Relaxed structures: Ti4Ru3Cu

In Ti4Ru3Cu, one Ti atom in 16 (next to 4 Cu and 4 Ru) was replaced by Sc, Hf or Ta. All runs used one cell of 32 atoms, in which the atoms and the lattice relaxed.

Ti4Ru3Cu (Pmmm), relaxed in HSE06:
{"group": "Pmmm", "cell": {"a": 3.053, "b": 4.318, "c": 8.673}, "sites": [["Cu", "1h", 0.5, 0.5, 0.5], ["Ru", "1f", 0.5, 0.5, 0], ["Ru", "2s", 0.5, 0, 0.2497], ["Ti", "1a", 0, 0, 0], ["Ti", "1c", 0, 0, 0.5], ["Ti", "2r", 0, 0.5, 0.2494]]}

Sc substituting for Ti (next to 4 Cu and 4 Ru) in Ti4Ru3Cu (Pmmm), 1 in 16, relaxed in r2SCAN:
{"group": "Fmmm", "cell": {"a": 8.672, "b": 12.305, "c": 17.401}, "sites": [["Cu", "16o", 0.2462, 0.1329, 0], ["Ru", "16k", 0.25, 0.1246, 0.25], ["Ru", "16m", 0, 0.1246, 0.1243], ["Ru", "16m", 0, 0.1269, 0.373], ["Sc", "4b", 0, 0, 0.5], ["Ti", "4a", 0, 0, 0], ["Ti", "8c", 0, 0.25, 0.25], ["Ti", "8h", 0, 0.2496, 0.5], ["Ti", "8i", 0, 0, 0.25], ["Ti", "16j", 0.25, 0.25, 0.1263], ["Ti", "16n", 0.2488, 0, 0.1257]]}

Sc substituting for Ti (next to 4 Cu and 4 Ru) in Ti4Ru3Cu (Pmmm), 1 in 16, relaxed in PBEsol:
{"group": "Fmmm", "cell": {"a": 8.615, "b": 12.227, "c": 17.271}, "sites": [["Cu", "16o", 0.2457, 0.132, 0], ["Ru", "16k", 0.25, 0.1246, 0.25], ["Ru", "16m", 0, 0.1247, 0.1242], ["Ru", "16m", 0, 0.1269, 0.3732], ["Sc", "4b", 0, 0, 0.5], ["Ti", "4a", 0, 0, 0], ["Ti", "8c", 0, 0.25, 0.25], ["Ti", "8h", 0, 0.2493, 0.5], ["Ti", "8i", 0, 0, 0.2499], ["Ti", "16j", 0.25, 0.25, 0.1265], ["Ti", "16n", 0.249, 0, 0.1259]]}

Sc substituting for Ti (next to 4 Cu and 4 Ru) in Ti4Ru3Cu (Pmmm), 1 in 16, relaxed in HSE06:
{"group": "Fmmm", "cell": {"a": 8.661, "b": 12.236, "c": 17.43}, "sites": [["Cu", "16o", 0.249, 0.1337, 0], ["Ru", "16k", 0.25, 0.1245, 0.25], ["Ru", "16m", 0, 0.1245, 0.1252], ["Ru", "16m", 0, 0.127, 0.372], ["Sc", "4b", 0, 0, 0.5], ["Ti", "4a", 0, 0, 0], ["Ti", "8c", 0, 0.25, 0.25], ["Ti", "8h", 0, 0.2488, 0], ["Ti", "8i", 0, 0, 0.2502], ["Ti", "16j", 0.25, 0.25, 0.1262], ["Ti", "16n", 0.2485, 0, 0.1261]]}

Hf substituting for Ti (next to 4 Cu and 4 Ru) in Ti4Ru3Cu (Pmmm), 1 in 16, relaxed in r2SCAN:
{"group": "Fmmm", "cell": {"a": 8.679, "b": 12.309, "c": 17.412}, "sites": [["Cu", "16o", 0.2438, 0.1316, 0], ["Hf", "4b", 0, 0, 0.5], ["Ru", "16k", 0.25, 0.1248, 0.25], ["Ru", "16m", 0, 0.1249, 0.1244], ["Ru", "16m", 0, 0.1265, 0.3734], ["Ti", "4a", 0, 0, 0], ["Ti", "8c", 0, 0.25, 0.25], ["Ti", "8h", 0, 0.2496, 0.5], ["Ti", "8i", 0, 0, 0.2495], ["Ti", "16j", 0.25, 0.25, 0.1263], ["Ti", "16n", 0.2485, 0, 0.1257]]}

Hf substituting for Ti (next to 4 Cu and 4 Ru) in Ti4Ru3Cu (Pmmm), 1 in 16, relaxed in PBEsol:
{"group": "Fmmm", "cell": {"a": 8.623, "b": 12.234, "c": 17.285}, "sites": [["Cu", "16o", 0.243, 0.1313, 0], ["Hf", "4b", 0, 0, 0.5], ["Ru", "16k", 0.25, 0.1248, 0.25], ["Ru", "16m", 0, 0.125, 0.1242], ["Ru", "16m", 0, 0.1265, 0.3734], ["Ti", "4a", 0, 0, 0], ["Ti", "8c", 0, 0.25, 0.25], ["Ti", "8h", 0, 0.2491, 0.5], ["Ti", "8i", 0, 0, 0.2493], ["Ti", "16j", 0.25, 0.25, 0.1266], ["Ti", "16n", 0.2487, 0, 0.1259]]}

Hf substituting for Ti (next to 4 Cu and 4 Ru) in Ti4Ru3Cu (Pmmm), 1 in 16, relaxed in HSE06:
{"group": "Fmmm", "cell": {"a": 8.669, "b": 12.243, "c": 17.434}, "sites": [["Cu", "16o", 0.2441, 0.1318, 0], ["Hf", "4b", 0, 0, 0.5], ["Ru", "16k", 0.25, 0.1248, 0.25], ["Ru", "16m", 0, 0.1248, 0.1253], ["Ru", "16m", 0, 0.1264, 0.3725], ["Ti", "4a", 0, 0, 0], ["Ti", "8c", 0, 0.25, 0.25], ["Ti", "8h", 0, 0.2499, 0], ["Ti", "8i", 0, 0, 0.2497], ["Ti", "16j", 0.25, 0.25, 0.1262], ["Ti", "16n", 0.2483, 0, 0.126]]}

Ta substituting for Ti (next to 4 Cu and 4 Ru) in Ti4Ru3Cu (Pmmm), 1 in 16, relaxed in r2SCAN:
{"group": "Fmmm", "cell": {"a": 8.661, "b": 12.296, "c": 17.357}, "sites": [["Cu", "16o", 0.2456, 0.1312, 0], ["Ru", "16k", 0.25, 0.1248, 0.25], ["Ru", "16m", 0, 0.125, 0.3753], ["Ru", "16m", 0, 0.1251, 0.1242], ["Ta", "4b", 0, 0, 0.5], ["Ti", "4a", 0, 0, 0], ["Ti", "8c", 0, 0.25, 0.25], ["Ti", "8h", 0, 0.2492, 0.5], ["Ti", "8i", 0, 0, 0.2493], ["Ti", "16j", 0.25, 0.25, 0.1264], ["Ti", "16n", 0.2497, 0, 0.1245]]}

Ta substituting for Ti (next to 4 Cu and 4 Ru) in Ti4Ru3Cu (Pmmm), 1 in 16, relaxed in PBEsol:
{"group": "Fmmm", "cell": {"a": 8.605, "b": 12.223, "c": 17.233}, "sites": [["Cu", "16o", 0.2452, 0.1309, 0], ["Ru", "16k", 0.25, 0.1248, 0.25], ["Ru", "16m", 0, 0.1251, 0.1241], ["Ru", "16m", 0, 0.1252, 0.3751], ["Ta", "4b", 0, 0, 0.5], ["Ti", "4a", 0, 0, 0], ["Ti", "8c", 0, 0.25, 0.25], ["Ti", "8h", 0, 0.249, 0.5], ["Ti", "8i", 0, 0, 0.2492], ["Ti", "16j", 0.25, 0.25, 0.1266], ["Ti", "16n", 0.2498, 0, 0.1247]]}

Ta substituting for Ti (next to 4 Cu and 4 Ru) in Ti4Ru3Cu (Pmmm), 1 in 16, relaxed in HSE06:
{"group": "Fmmm", "cell": {"a": 8.656, "b": 12.226, "c": 17.363}, "sites": [["Cu", "16o", 0.2451, 0.1316, 0], ["Ru", "16k", 0.25, 0.1249, 0.25], ["Ru", "16m", 0, 0.1248, 0.3745], ["Ru", "16m", 0, 0.125, 0.1251], ["Ta", "4b", 0, 0, 0.5], ["Ti", "4a", 0, 0, 0], ["Ti", "8c", 0, 0.25, 0.25], ["Ti", "8h", 0, 0.2491, 0.5], ["Ti", "8i", 0, 0, 0.2494], ["Ti", "16j", 0.25, 0.25, 0.1262], ["Ti", "16n", 0.2495, 0, 0.1248]]}
